Relaxed structures: Cs2RuO2Cl4

In Cs2RuO2Cl4, every Cs atom was replaced by Na, K or Rb. Each began in the structure of Cs2RuO2Cl4, and the atoms and the lattice relaxed within its symmetry.

Cs2RuO2Cl4 (I4/mmm), relaxed in LDA (GPAW):
{"group": "I4/mmm", "cell": {"a": 6.9, "c": 9.6}, "sites": [["Cl", "8h", 0.2433, 0.2433, 0], ["Cs", "4d", 0, 0.5, 0.25], ["O", "4e", 0, 0, 0.1762], ["Ru", "2a", 0, 0, 0]]}

Cs2RuO2Cl4 (I4/mmm), relaxed in r2SCAN+D3(BJ) (our DFT code):
{"group": "I4/mmm", "cell": {"a": 7.164, "c": 9.866}, "sites": [["Cl", "8h", 0.238, 0.238, 0], ["Cs", "4d", 0, 0.5, 0.25], ["O", "4e", 0, 0, 0.1736], ["Ru", "2a", 0, 0, 0]]}

Na2RuO2Cl4 (I4/mmm), unstable to distortion according to a learned potential, relaxed in PBEsol (our DFT code):
{"group": "I4/mmm", "cell": {"a": 6.85, "c": 7.533}, "sites": [["Cl", "8h", 0.2457, 0.2457, 0], ["Na", "4d", 0, 0.5, 0.25], ["O", "4e", 0, 0, 0.2279], ["Ru", "2a", 0, 0, 0]]}

Na2RuO2Cl4 (I4/mmm), unstable to distortion according to a learned potential, relaxed in LDA (GPAW):
{"group": "I4/mmm", "cell": {"a": 6.699, "c": 7.147}, "sites": [["Cl", "8h", 0.2492, 0.2492, 0], ["Na", "4d", 0, 0.5, 0.25], ["O", "4e", 0, 0, 0.237], ["Ru", "2a", 0, 0, 0]]}

Na2RuO2Cl4 (I4/mmm), unstable to distortion according to a learned potential, relaxed in r2SCAN+D3(BJ) (our DFT code):
{"group": "I4/mmm", "cell": {"a": 6.846, "c": 7.415}, "sites": [["Cl", "8h", 0.2469, 0.2469, 0], ["Na", "4d", 0, 0.5, 0.25], ["O", "4e", 0, 0, 0.2309], ["Ru", "2a", 0, 0, 0]]}

K2RuO2Cl4 (I4/mmm), relaxed in PBEsol (our DFT code):
{"group": "I4/mmm", "cell": {"a": 7.019, "c": 8.475}, "sites": [["Cl", "8h", 0.2409, 0.2409, 0], ["K", "4d", 0, 0.5, 0.25], ["O", "4e", 0, 0, 0.2024], ["Ru", "2a", 0, 0, 0]]}

K2RuO2Cl4 (I4/mmm), relaxed in LDA (GPAW):
{"group": "I4/mmm", "cell": {"a": 6.808, "c": 8.011}, "sites": [["Cl", "8h", 0.2465, 0.2465, 0], ["K", "4d", 0, 0.5, 0.25], ["O", "4e", 0, 0, 0.2111], ["Ru", "2a", 0, 0, 0]]}

K2RuO2Cl4 (I4/mmm), relaxed in r2SCAN+D3(BJ) (our DFT code):
{"group": "I4/mmm", "cell": {"a": 6.998, "c": 8.326}, "sites": [["Cl", "8h", 0.2431, 0.2431, 0], ["K", "4d", 0, 0.5, 0.25], ["O", "4e", 0, 0, 0.2056], ["Ru", "2a", 0, 0, 0]]}

Rb2RuO2Cl4 (I4/mmm), relaxed in PBEsol (our DFT code):
{"group": "I4/mmm", "cell": {"a": 7.119, "c": 9.024}, "sites": [["Cl", "8h", 0.2377, 0.2377, 0], ["O", "4e", 0, 0, 0.1901], ["Rb", "4d", 0, 0.5, 0.25], ["Ru", "2a", 0, 0, 0]]}

Rb2RuO2Cl4 (I4/mmm), relaxed in LDA (GPAW):
{"group": "I4/mmm", "cell": {"a": 6.865, "c": 8.692}, "sites": [["Cl", "8h", 0.2447, 0.2447, 0], ["O", "4e", 0, 0, 0.1944], ["Rb", "4d", 0, 0.5, 0.25], ["Ru", "2a", 0, 0, 0]]}

Rb2RuO2Cl4 (I4/mmm), relaxed in r2SCAN+D3(BJ) (our DFT code):
{"group": "I4/mmm", "cell": {"a": 7.073, "c": 8.97}, "sites": [["Cl", "8h", 0.2409, 0.2409, 0], ["O", "4e", 0, 0, 0.1908], ["Rb", "4d", 0, 0.5, 0.25], ["Ru", "2a", 0, 0, 0]]}

Rb2RuO2Cl4 (I4/mmm), held on the lattice of Cs2RuO2Cl4, relaxed in r2SCAN (our DFT code):
{"group": "I4/mmm", "cell": {"a": 7.293, "c": 9.911}, "sites": [["Cl", "8h", 0.2343, 0.2343, 0], ["O", "4e", 0, 0, 0.1727], ["Rb", "4d", 0, 0.5, 0.25], ["Ru", "2a", 0, 0, 0]]}

Rb2RuO2Cl4 (I4/mmm), held on the lattice of Cs2RuO2Cl4, relaxed in PBEsol (our DFT code):
{"group": "I4/mmm", "cell": {"a": 7.244, "c": 9.719}, "sites": [["Cl", "8h", 0.2339, 0.2339, 0], ["O", "4e", 0, 0, 0.1764], ["Rb", "4d", 0, 0.5, 0.25], ["Ru", "2a", 0, 0, 0]]}

Rb2RuO2Cl4 (I4/mmm), held on the lattice of Cs2RuO2Cl4, relaxed in LDA (GPAW):
{"group": "I4/mmm", "cell": {"a": 6.9, "c": 9.6}, "sites": [["Cl", "8h", 0.2436, 0.2436, 0], ["O", "4e", 0, 0, 0.176], ["Rb", "4d", 0, 0.5, 0.25], ["Ru", "2a", 0, 0, 0]]}

Rb2RuO2Cl4 (I4/mmm), held on the lattice of Cs2RuO2Cl4, relaxed in r2SCAN+D3(BJ) (our DFT code):
{"group": "I4/mmm", "cell": {"a": 7.164, "c": 9.866}, "sites": [["Cl", "8h", 0.2382, 0.2382, 0], ["O", "4e", 0, 0, 0.1735], ["Rb", "4d", 0, 0.5, 0.25], ["Ru", "2a", 0, 0, 0]]}
